Relaxed structures: ScIn2AlO6

In ScIn2AlO6, every In atom was replaced by Y, Lu or Bi. Each began in the structure of ScIn2AlO6, and the atoms and the lattice relaxed within its symmetry.

ScIn2AlO6 (P-6m2), relaxed in PBE (our DFT code):
{"group": "P-6m2", "cell": {"a": 3.392, "c": 12.278}, "sites": [["Al", "1a", 0, 0, 0], ["In", "2i", "2/3", "1/3", 0.2376], ["O", "1e", "2/3", "1/3", 0], ["O", "1f", "2/3", "1/3", 0.5], ["O", "2g", 0, 0, 0.1525], ["O", "2h", "1/3", "2/3", 0.3255], ["Sc", "1d", "1/3", "2/3", 0.5]]}

ScIn2AlO6 (P-6m2), relaxed in LDA (CP2K):
{"group": "P-6m2", "cell": {"a": 3.34, "c": 12.017}, "sites": [["Al", "1a", 0, 0, 0], ["In", "2i", "2/3", "1/3", 0.2379], ["O", "1e", "2/3", "1/3", 0], ["O", "1f", "2/3", "1/3", 0.5], ["O", "2g", 0, 0, 0.1529], ["O", "2h", "1/3", "2/3", 0.3257], ["Sc", "1d", "1/3", "2/3", 0.5]]}

ScY2AlO6 (P-6m2), relaxed in PBE (our DFT code):
{"group": "P-6m2", "cell": {"a": 3.542, "c": 11.865}, "sites": [["Al", "1a", 0, 0, 0], ["O", "1e", "2/3", "1/3", 0], ["O", "1f", "2/3", "1/3", 0.5], ["O", "2g", 0, 0, 0.1519], ["O", "2h", "1/3", "2/3", 0.3246], ["Sc", "1d", "1/3", "2/3", 0.5], ["Y", "2i", "2/3", "1/3", 0.2366]]}

ScLu2AlO6 (P-6m2), unstable to distortion according to a learned potential, relaxed in PBE (our DFT code):
{"group": "P-6m2", "cell": {"a": 3.482, "c": 11.928}, "sites": [["Al", "1a", 0, 0, 0], ["Lu", "2i", "2/3", "1/3", 0.2366], ["O", "1e", "2/3", "1/3", 0], ["O", "1f", "2/3", "1/3", 0.5], ["O", "2g", 0, 0, 0.1523], ["O", "2h", "1/3", "2/3", 0.3242], ["Sc", "1d", "1/3", "2/3", 0.5]]}

ScBi2AlO6 (P-6m2), unstable to distortion according to a learned potential, relaxed in PBE (our DFT code):
{"group": "P-6m2", "cell": {"a": 3.61, "c": 12.48}, "sites": [["Al", "1a", 0, 0, 0], ["Bi", "2i", "2/3", "1/3", 0.2377], ["O", "1e", "2/3", "1/3", 0], ["O", "1f", "2/3", "1/3", 0.5], ["O", "2g", 0, 0, 0.145], ["O", "2h", "1/3", "2/3", 0.3323], ["Sc", "1d", "1/3", "2/3", 0.5]]}

ScBi2AlO6 (P-6m2), unstable to distortion according to a learned potential, relaxed in r2SCAN (our DFT code):
{"group": "P-6m2", "cell": {"a": 3.584, "c": 12.344}, "sites": [["Al", "1a", 0, 0, 0], ["Bi", "2i", "2/3", "1/3", 0.2375], ["O", "1e", "2/3", "1/3", 0], ["O", "1f", "2/3", "1/3", 0.5], ["O", "2g", 0, 0, 0.1451], ["O", "2h", "1/3", "2/3", 0.3316], ["Sc", "1d", "1/3", "2/3", 0.5]]}

ScBi2AlO6 (P-6m2), unstable to distortion according to a learned potential, relaxed in LDA (CP2K):
{"group": "P-6m2", "cell": {"a": 3.548, "c": 12.311}, "sites": [["Al", "1a", 0, 0, 0], ["Bi", "2i", "2/3", "1/3", 0.2384], ["O", "1e", "2/3", "1/3", 0], ["O", "1f", "2/3", "1/3", 0.5], ["O", "2g", 0, 0, 0.1449], ["O", "2h", "1/3", "2/3", 0.3333], ["Sc", "1d", "1/3", "2/3", 0.5]]}

ScY2AlO6 (P-6m2), held on the lattice of ScIn2AlO6, relaxed in PBE (our DFT code):
{"group": "P-6m2", "cell": {"a": 3.392, "c": 12.278}, "sites": [["Al", "1a", 0, 0, 0], ["O", "1e", "2/3", "1/3", 0], ["O", "1f", "2/3", "1/3", 0.5], ["O", "2g", 0, 0, 0.1495], ["O", "2h", "1/3", "2/3", 0.3286], ["Sc", "1d", "1/3", "2/3", 0.5], ["Y", "2i", "2/3", "1/3", 0.2379]]}
